Relaxed structures: In2Ga2AlN5

A uniaxial stress strained In2Ga2AlN5 along [11-20]. Positive strain is tensile. The atoms and the rest of the lattice relaxed, so that the only stress is the imposed one.

In2Ga2AlN5 (R3m), +1% uniaxial strain along [11-20], relaxed in LDA (VASP):
{"group": "Cm", "cell": {"a": 5.278, "b": 3.089, "c": 12.691, "beta": 97.67}, "sites": [["Al", "2a", 0.4015, 0, 0.2119], ["Ga", "2a", 0.1989, 0, 0.5877], ["Ga", "2a", 0.3003, 0.5, 0.3976], ["In", "2a", 0.0018, 0, 0.0116], ["In", "2a", 0.0991, 0.5, 0.792], ["N", "2a", 0.0988, 0, 0.3009], ["N", "2a", 0.2047, 0.5, 0.125], ["N", "2a", 0.3002, 0, 0.9017], ["N", "2a", 0.3972, 0.5, 0.6794], ["N", "2a", 0.4975, 0, 0.4921]]}

In2Ga2AlN5 (R3m), +2% uniaxial strain along [11-20], relaxed in LDA (VASP):
{"group": "Cm", "cell": {"a": 5.26, "b": 3.12, "c": 12.666, "beta": 97.38}, "sites": [["Al", "2a", 0.101, 0.5, 0.7881], ["Ga", "2a", 0.1985, 0, 0.6022], ["Ga", "2a", 0.2988, 0.5, 0.4121], ["In", "2a", 0.0004, 0, 0.9884], ["In", "2a", 0.3994, 0, 0.2078], ["N", "2a", 0.0011, 0.5, 0.5079], ["N", "2a", 0.0984, 0, 0.3205], ["N", "2a", 0.2003, 0.5, 0.0984], ["N", "2a", 0.2988, 0, 0.8753], ["N", "2a", 0.4033, 0.5, 0.6992]]}

In2Ga2AlN5 (R3m), +3% uniaxial strain along [11-20], relaxed in LDA (VASP):
{"group": "Cm", "cell": {"a": 5.244, "b": 3.15, "c": 12.644, "beta": 97.06}, "sites": [["Al", "2a", 0.3968, 0, 0.2119], ["Ga", "2a", 0.2045, 0, 0.5881], ["Ga", "2a", 0.3029, 0.5, 0.3979], ["In", "2a", 0.1024, 0.5, 0.7923], ["In", "2a", 0.4978, 0.5, 0.0116], ["N", "2a", 0.0955, 0, 0.3006], ["N", "2a", 0.1978, 0.5, 0.1244], ["N", "2a", 0.2994, 0, 0.9015], ["N", "2a", 0.4054, 0.5, 0.6797], ["N", "2a", 0.4975, 0, 0.4919]]}

In2Ga2AlN5 (R3m), +3% uniaxial strain along [11-20], other dimensions held, relaxed in LDA (VASP):
{"group": "Cm", "cell": {"a": 5.298, "b": 3.15, "c": 12.717, "beta": 97.98}, "sites": [["Al", "2a", 0.3992, 0, 0.2118], ["Ga", "2a", 0.2028, 0, 0.5882], ["Ga", "2a", 0.3035, 0.5, 0.3978], ["In", "2a", 0.1012, 0.5, 0.7924], ["In", "2a", 0.4997, 0.5, 0.0115], ["N", "2a", 0.099, 0, 0.3006], ["N", "2a", 0.1998, 0.5, 0.1244], ["N", "2a", 0.2998, 0, 0.9016], ["N", "2a", 0.4045, 0.5, 0.6798], ["N", "2a", 0.4905, 0, 0.492]]}
